Computed properties of Ba8Sb2AsP (Amm2)

This crystal was modelled from Ba4BiAs (Cmcm; itself made from Ba2Bi by substitution) by replacing 50% of the As by P in an ordered pattern, then replacing Bi by Sb.

Method
PBE: plane-wave DFT (VASP), gave the structure
MACE-MPA-0: machine-learned potential, relaxed for itself
rSCAN: meta-GGA DFT (VASP), at the PBE geometry

Computing times, on virtual CPUs of a shared server
Method | k-points | One run
PBE (VASP) | 5×5×5 | 3.5 min on 6 CPUs
rSCAN (VASP) | 5×5×5 | 6.1 min on 8 CPUs
MACE-MPA-0 | n/a | under 1 s on 1 CPU
One run is the wall time to compute the 12-atom cell from scratch, at fixed geometry with those k-points, plus any analysis of its bands, orbitals and charges, which differs between methods.

A machine-learned potential finds that this structure, once disturbed, distorts and gains at least 9 meV per atom. The density of states is a broadened average over interpolated bands, and can be 20% or more from the value at the Fermi level itself. The formation energy's elemental references include orthorhombic P. A review of the runs doubts the density of states, as the average over energy may be centred away from the program's own Fermi level.

Structure
data_Ba8Sb2AsP
_symmetry_space_group_name_H-M 'Amm2'
_symmetry_Int_Tables_number 38
_cell_length_a 7.366
_cell_length_b 7.318
_cell_length_c 18.421
_cell_angle_alpha 90
_cell_angle_beta 90
_cell_angle_gamma 90
loop_
_atom_site_label
_atom_site_fract_x
_atom_site_fract_y
_atom_site_fract_z
P1 0.5 0 0.3779
As1 0 0 0.6198
Ba1 0.2518 0.249 0.2512
Ba2 0.5 0 0.5596
Ba3 0.5 0 0.9273
Ba4 0 0 0.0734
Ba5 0 0 0.4368
Sb1 0.5 0 0.1138
Sb2 0 0 0.8865

Stability
At 0 K, MACE-MPA-0 finds it unstable, with imaginary vibration at the zone centre (down to 28i cm⁻¹).

Properties
Property | Method and value
Formation energy (eV/atom) | PBE gives −0.796, MACE-MPA-0 gives −0.802
Volume per atom (Å³) | PBE gives 41.37, MACE-MPA-0 gives 40.52
Density of states within 0.4 eV of E_F (states/eV per atom) | PBE gives 0.61, rSCAN gives 0.54

It has no band gap in PBE, and the states at the Fermi level are mainly Ba d.